LuIr4Au (F-43m)

This crystal was modelled from LuNi4Au (F-43m) by replacing Ni by Ir.

We optimised the atoms and lattice with plane-wave r2SCAN in our DFT code, keeping the symmetry. For comparison we relaxed it with the hybrid HSE06 (our DFT code), PBEsol (our DFT code) and the machine-learned potential MACE-MPA-0.

Computing times, on virtual CPUs of a shared AMD EPYC server
Method | k-points | One run
r2SCAN (our DFT code) | 9×9×9 | 49 s on 1 CPU
PBEsol (our DFT code) | 9×9×9 | 36 s on 1 CPU
mBEEF (VASP) | 9×9×9 | not given
r2SCAN+rVV10 (our DFT code) | 9×9×9 | 59 s on 1 CPU
HSE06 (our DFT code) | 7×7×7 | 39 s on 6 CPUs
MACE-MPA-0 | n/a | under 1 s on 1 CPU
One run is the wall time to compute the 6-atom cell from scratch, at fixed geometry with those k-points, plus any analysis of its bands, orbitals and charges, which differs between methods.

A machine-learned potential finds that this structure, once disturbed, distorts and gains at least 16 meV per atom. HSE06 tends to make a metal's bands too wide and its moments too large, so a GGA is often nearer to measurement. The density of states is a broadened average over interpolated bands, and can be 20% or more from the value at the Fermi level itself.

The crystal is cubic (F-43m). Its primitive cell in POSCAR format:
LuIr4Au
1.0
0 3.6944 3.6944
3.6944 0 3.6944
3.6944 3.6944 0
Ir Lu Au
4 1 1
Direct
0.3752 0.8745 0.3752
0.3752 0.3752 0.8745
0.3752 0.3752 0.3752
0.8745 0.3752 0.3752
0 0 0
0.75 0.75 0.75

At 0 K, r2SCAN finds it unstable, with imaginary vibration at the zone centre (down to 53i cm⁻¹).

Property | r2SCAN | HSE06 | PBEsol | MACE-MPA-0
Formation energy (eV/atom) | −0.249 | −0.231 | −0.179 | −0.262
Volume per atom (Å³) | 16.81 | 16.72 | 16.54 | 16.99
Bulk modulus (GPa) | n/a | n/a | 242 | 208
Density of states at E_F (states/eV per atom) | 1.02 | 0.75 | 1.10 | n/a
Shear modulus (GPa) | n/a | n/a | 68 | 58
Debye temperature from elasticity (K) | n/a | n/a | 248 | 230
Highest phonon at Γ (cm⁻¹) | 254 | 244 | 263 | 206

It has no band gap in r2SCAN, and the states at the Fermi level are mainly Ir d. It has none in HSE06 either.